Relaxed structures: CdHgPF

In CdHgPF, every Hg atom was replaced by Mg, Cu, Zn or Pb. Each began in the structure of CdHgPF, and the atoms and the lattice relaxed within its symmetry.

CdHgPF (P-6m2), unstable to distortion according to a learned potential, relaxed in LDA (VASP):
{"group": "P-6m2", "cell": {"a": 4.248, "c": 5.205}, "sites": [["Cd", "1f", "2/3", "1/3", 0.5], ["F", "1b", 0, 0, 0.5], ["Hg", "1a", 0, 0, 0], ["P", "1e", "2/3", "1/3", 0]]}

CdPbPF (P-6m2), held on the lattice of CdHgPF, relaxed in LDA (VASP):
{"group": "P-6m2", "cell": {"a": 4.248, "c": 5.205}, "sites": [["Cd", "1f", "2/3", "1/3", 0.5], ["F", "1b", 0, 0, 0.5], ["P", "1e", "2/3", "1/3", 0], ["Pb", "1a", 0, 0, 0]]}
